Relaxed structures: ZnZr2NiIn

Hydrostatic pressure was applied to ZnZr2NiIn. The atoms and the lattice relaxed at each pressure.

ZnZr2NiIn (Cmmm), at 2.5 GPa, relaxed in PBE (VASP):
{"group": "Cmmm", "cell": {"a": 10.191, "b": 10.316, "c": 3.435}, "sites": [["In", "4e", 0.25, 0.25, 0], ["Ni", "4g", 0.1207, 0.5, 0], ["Zn", "4i", 0, 0.1204, 0], ["Zr", "4h", 0.1897, 0, 0.5], ["Zr", "4j", 0, 0.3375, 0.5]]}

ZnZr2NiIn (Cmmm), at 5 GPa, relaxed in PBE (VASP):
{"group": "Cmmm", "cell": {"a": 10.123, "b": 10.246, "c": 3.413}, "sites": [["In", "4e", 0.25, 0.25, 0], ["Ni", "4g", 0.121, 0.5, 0], ["Zn", "4i", 0, 0.1206, 0], ["Zr", "4h", 0.1892, 0, 0.5], ["Zr", "4j", 0, 0.337, 0.5]]}

ZnZr2NiIn (Cmmm), at 10 GPa, relaxed in PBE (VASP):
{"group": "Cmmm", "cell": {"a": 10.007, "b": 10.125, "c": 3.375}, "sites": [["In", "4e", 0.25, 0.25, 0], ["Ni", "4g", 0.1214, 0.5, 0], ["Zn", "4i", 0, 0.1208, 0], ["Zr", "4h", 0.1884, 0, 0.5], ["Zr", "4j", 0, 0.3361, 0.5]]}
